Relaxed structures: In3Al2As2Sb3

Films of In3Al2As2Sb3 with (100) faces were cut to different thicknesses. Each has the bulk's composition, and bare surfaces. Indices refer to the conventional cell of the ordered crystal (Imm2). On the tetragonal axes of the simpler crystal in which As and Sb aren't told apart, (100) is of the type {100}. The in-plane lattice was held at the bulk's, and all atoms relaxed.

The (100) surface of In3Al2As2Sb3 (Imm2), 4.4 Å film, relaxed in PBE (VASP):
20
Lattice="31.4423 0 0 0 4.4577 0 0 0 15.2182" pbc="T T F"
Sb 14.567 0 5.99
Sb 20.476 0 6.165
As 1.454 0 6.27
Sb 27.332 0 6.307
As 8.15 0 6.359
Al 15.485 2.229 7.218
In 2.558 2.229 7.277
In 9.267 2.229 7.336
In 21.746 2.229 7.326
Al 28.316 2.229 7.472
Al 12.595 0 7.746
In 6.025 0 7.892
In 18.279 0 7.941
In 24.988 0 7.882
Al 31.206 0 8
Sb 11.611 2.229 8.911
As 17.175 2.229 8.948
As 23.871 2.229 8.859
Sb 4.754 2.229 9.053
Sb 30.288 2.229 9.228

The (100) surface of In3Al2As2Sb3 (Imm2), 6.7 Å film, relaxed in PBE (VASP):
30
Lattice="31.4423 0 0 0 4.4577 0 0 0 17.4365" pbc="T T F"
Sb 20.32 0 6.093
Sb 26.742 0 6.14
As 7.915 0 6.278
Sb 14.335 0 6.269
As 1.248 0 6.427
In 2.635 2.229 6.935
In 9.277 2.229 6.875
In 21.829 2.229 6.904
Al 28.024 2.229 6.94
Al 15.615 2.229 7.061
Al 0.219 0 8.718
In 6.717 0 8.718
Al 13.099 0 8.718
In 19.055 0 8.718
In 25.389 0 8.718
Sb 4.899 2.229 8.718
Sb 11.496 2.229 8.718
As 17.449 2.229 8.718
As 23.796 2.229 8.718
Sb 30.052 2.229 8.718
Al 15.615 2.229 10.375
In 2.635 2.229 10.502
In 21.829 2.229 10.532
Al 28.024 2.229 10.497
In 9.277 2.229 10.562
As 1.248 0 11.01
As 7.915 0 11.158
Sb 14.335 0 11.167
Sb 20.32 0 11.344
Sb 26.742 0 11.297

The (100) surface of In3Al2As2Sb3 (Imm2), 8.9 Å film, relaxed in PBE (VASP):
40
Lattice="31.4423 0 0 0 4.4577 0 0 0 19.6547" pbc="T T F"
As 7.955 0 5.841
As 1.048 0 6.273
Sb 14.589 0 6.254
Sb 20.412 0 6.43
Sb 26.611 0 6.36
In 9.232 2.229 6.598
In 2.417 2.229 6.804
Al 27.882 2.229 7.188
Al 15.664 2.229 7.324
In 21.8 2.229 7.463
In 6.554 0 8.128
Sb 4.796 2.229 8.34
Al 12.949 0 8.402
Sb 11.392 2.229 8.441
Al 0.086 0 8.56
Sb 29.979 2.229 8.847
In 18.915 0 8.882
In 25.3 0 8.931
As 17.355 2.229 9.102
As 23.766 2.229 9.233
As 8.045 0 10.421
As 1.633 0 10.552
In 9.579 2.229 10.723
Sb 14.258 0 10.808
In 3.194 2.229 10.773
Al 15.807 2.229 11.095
Sb 27.113 0 11.214
Sb 20.517 0 11.314
Al 28.67 2.229 11.252
In 22.275 2.229 11.527
In 6.079 0 12.192
Al 31.386 0 12.331
Al 12.161 0 12.467
In 18.138 0 12.851
In 24.953 0 13.057
Sb 4.691 2.229 13.225
Sb 10.89 2.229 13.295
As 16.769 2.229 13.382
Sb 30.31 2.229 13.401
As 23.676 2.229 13.814
